Monoclinic Fe2PtCo4Ni2 from first principles

This crystal was built from Fe2PtNi6 (C2/m) by replacing 66.7% of the Ni by Co in an ordered pattern.

Method
The geometry is from PBEsol (VASP, 450 eV cutoff) under symmetry constraints. Values from the machine-learned potential MACE-MPA-0 follow a separate relaxation.

Computing times, on virtual CPUs of a shared Intel Xeon server
Method | k-points | One run
PBEsol (VASP) | 10×10×5 | not given
MACE-MPA-0 | n/a | under 1 s on 1 CPU
PBEsol+DMFT (w2dynamics) | 10×10×6 | 19 min on 16 CPUs
One run is the wall time to compute the 9-atom cell from scratch, at fixed geometry with those k-points, plus any analysis of its bands, orbitals and charges, which differs between methods. DMFT's k-points and times are for primitive cells, which can have fewer atoms, and one run covers its bands and all the iterations of its loop.

The density of states is a broadened average over interpolated bands, and can be 20% or more from the value at the Fermi level itself. The spins were started parallel, and another order may lie lower.

Structure
data_Fe2PtCo4Ni2
_symmetry_space_group_name_H-M 'C2/m'
_symmetry_Int_Tables_number 12
_cell_length_a 7.952
_cell_length_b 3.576
_cell_length_c 7.452
_cell_angle_alpha 90
_cell_angle_beta 108.46
_cell_angle_gamma 90
loop_
_atom_site_label
_atom_site_fract_x
_atom_site_fract_y
_atom_site_fract_z
Fe1 0.6758 0 0.2344
Ni1 0.0033 0 0.3413
Co1 0.3338 0 0.1192
Co2 0.3389 0 0.4462
Pt1 0 0 0

Stability
At 0 K, MACE-MPA-0 finds no imaginary vibration in a supercell of 36 atoms. Its PBEsol energy of mixing from Fe2PtNi6 and Fe2PtCo6 in the C2/m structure is +6 meV/atom.

Properties
Property | PBEsol | MACE-MPA-0
Formation energy (eV/atom) | −0.025 | −0.035
Spin moment per atom (μB) | 1.49 | n/a
Volume per atom (Å³) | 11.17 | 11.82
Bulk modulus (GPa) | n/a | 197
Density of states within 0.4 eV of E_F (states/eV per atom) | 1.10 | n/a

It has no band gap in PBEsol. r2SCAN in the program VASP has no result, as it relaxes the crystal to another structure. Dynamical mean-field theory (PBEsol+DMFT in w2dynamics; U = 7.3 eV and J = 0.88 eV on Co d; U = 6.6 eV and J = 0.82 eV on Fe d; U = 8.5 eV and J = 0.93 eV on Ni d) describes the paramagnet at 600 K. Such results depend on U and J. The paramagnet is a bad metal, in which d electrons of Fe scatter too strongly to form quasiparticles, so it has no mass enhancement. It has unscreened d moments of up to 2.1 μB.